ScGeIO6 (P312)

This crystal was built from GaPbIO6 (P312) by replacing Ga by Sc, then replacing Pb by Ge.

VASP relaxed the cell in r2SCAN, with PBE PAW potentials (O, Sc_sv, Ge_d, I), a 520 eV cutoff, Gaussian smearing of 0.02 eV. That geometry also served for the hybrid HSE06 (VASP).

Computing times, on virtual CPUs of a shared Intel Xeon server
Method | k-points | One run
r2SCAN (VASP) | 5×5×5 | 2 min on 1 CPU
mBJ (VASP) | 5×5×5 | 2.1 min on 1 CPU
MS-B86bl (VASP) | 5×5×5 | 2.1 min on 1 CPU
HSE06 (VASP) | 3×3×3 | 3.7 min on 6 CPUs
M05 (VASP) | 3×3×3 | 5.5 min on 6 CPUs
HSE06+BSE (VASP) | 6×6×5 | 13 min on 16 CPUs
One run is the wall time to compute the 9-atom cell from scratch, at fixed geometry with those k-points, plus any analysis of its bands, orbitals and charges, which differs between methods. The time of a method with +BSE in its name includes its semilocal bands and screening, but not the run whose gap it borrows.

A machine-learned potential finds that this structure, once disturbed, distorts and gains at least 9 meV per atom. Relaxed with PBEsol (VASP) in place of PBEsol (GPAW), this cell has a mean distance from the Pb site to its 6 nearest neighbours of 2.34 Å in place of 2.29 Å, so its geometry is uncertain. Spin-orbit coupling is left out of the properties listed below, though the crystal holds I. The formation energy's elemental references include the I2 molecule. Optical values are for the mean permittivity over polarisations, from direct transitions, broadened by 0.1 eV or more, and lack excitons, local fields and phonons. They have a k-mesh of their own (8×8×8), which can leave them a few per cent off. For HSE06 they come from the transitions of r2SCAN, all moved by the difference between the direct gaps, which can jump by a few tenths of an eV where that gap changes its k-point or its bands. The onset of absorption is not the band gap. In tests on known crystals, it was typically 23% too low in PBEsol and 8% too low in r2SCAN, but 9% too high with the hybrid HSE06. A review of the runs doubts the volume per atom, formation energy, band gap and onset of strong absorption (10 per μm) from PBEsol (GPAW), r2SCAN (VASP), mBJ (VASP), MS-B86bl (VASP), HSE06 (VASP), M05 (VASP) and HSE06+BSE (VASP), as the cell's symmetry or starting geometry may have kept it from a lower structure.

data_ScGeIO6
_symmetry_space_group_name_H-M 'P312'
_symmetry_Int_Tables_number 149
_cell_length_a 5.318
_cell_length_b 5.318
_cell_length_c 4.792
_cell_angle_alpha 90
_cell_angle_beta 90
_cell_angle_gamma 120
loop_
_atom_site_label
_atom_site_fract_x
_atom_site_fract_y
_atom_site_fract_z
O1 0.6503 0.0311 0.2794
Sc1 0.3333 0.6667 0.5
I1 0.6667 0.3333 0.5
Ge1 0 0 0

Band gap (eV): r2SCAN gives 1.56, HSE06 gives 2.37
Formation energy (eV/atom): r2SCAN gives −1.450
Volume per atom (Å³): r2SCAN gives 13.04
Onset of strong absorption (10 per μm), in eV: r2SCAN gives 2.49, HSE06 gives 3.06

In r2SCAN the gap is indirect; the valence edge is mainly O p and Ge s; the conduction edge is mainly O p and I s. In VASP, PBEsol gives a band gap of 0.85 eV (while in GPAW it gives 0.00 eV) and a formation energy of −1.440 eV/atom (while in GPAW it gives −1.293 eV/atom). PBEsol in the program GPAW disagrees on the band gap, giving 0.00 eV. M05 typically makes a semiconductor's gap 0.8 eV too wide. The hybrid M05 in the program VASP disagrees on the band gap, giving 3.69 eV.

At 0 K, PBEsol in the program VASP finds it unstable, with imaginary vibration at the zone centre (down to 35i cm⁻¹).